Relaxed structures: Ba2ZrSnO6

Biaxial strain was applied to Ba2ZrSnO6 in the (100) plane. Positive strain is tensile. The atoms and the rest of the lattice relaxed, so that the only stress is the imposed one.

Ba2ZrSnO6 (P4/mmm), -1.5% biaxial strain in the (100) plane, relaxed in PBEsol (VASP):
{"group": "Pmmm", "cell": {"a": 4.112, "b": 4.212, "c": 8.154}, "sites": [["Ba", "2q", 0, 0, 0.2472], ["O", "1b", 0.5, 0, 0], ["O", "1d", 0.5, 0, 0.5], ["O", "1e", 0, 0.5, 0], ["O", "1g", 0, 0.5, 0.5], ["O", "2t", 0.5, 0.5, 0.2477], ["Sn", "1f", 0.5, 0.5, 0], ["Zr", "1h", 0.5, 0.5, 0.5]]}

Ba2ZrSnO6 (P4/mmm), +1.5% biaxial strain in the (100) plane, relaxed in PBEsol (VASP):
{"group": "Pmmm", "cell": {"a": 4.141, "b": 4.237, "c": 8.403}, "sites": [["Ba", "2t", 0.5, 0.5, 0.2533], ["O", "1b", 0.5, 0, 0], ["O", "1d", 0.5, 0, 0.5], ["O", "1e", 0, 0.5, 0], ["O", "1g", 0, 0.5, 0.5], ["O", "2q", 0, 0, 0.2521], ["Sn", "1c", 0, 0, 0.5], ["Zr", "1a", 0, 0, 0]]}

Ba2ZrSnO6 (P4/mmm), +3% biaxial strain in the (100) plane, relaxed in PBEsol (VASP):
{"group": "Pmmm", "cell": {"a": 4.111, "b": 4.3, "c": 8.527}, "sites": [["Ba", "2t", 0.5, 0.5, 0.2534], ["O", "1b", 0.5, 0, 0], ["O", "1d", 0.5, 0, 0.5], ["O", "1e", 0, 0.5, 0], ["O", "1g", 0, 0.5, 0.5], ["O", "2q", 0, 0, 0.2519], ["Sn", "1c", 0, 0, 0.5], ["Zr", "1a", 0, 0, 0]]}

Ba2ZrSnO6 (P4/mmm), +3% biaxial strain in the (100) plane, other dimensions held, relaxed in PBEsol (VASP):
{"group": "Pmmm", "cell": {"a": 4.175, "b": 4.3, "c": 8.527}, "sites": [["Ba", "2t", 0.5, 0.5, 0.2536], ["O", "1b", 0.5, 0, 0], ["O", "1d", 0.5, 0, 0.5], ["O", "1e", 0, 0.5, 0], ["O", "1g", 0, 0.5, 0.5], ["O", "2q", 0, 0, 0.2519], ["Sn", "1c", 0, 0, 0.5], ["Zr", "1a", 0, 0, 0]]}
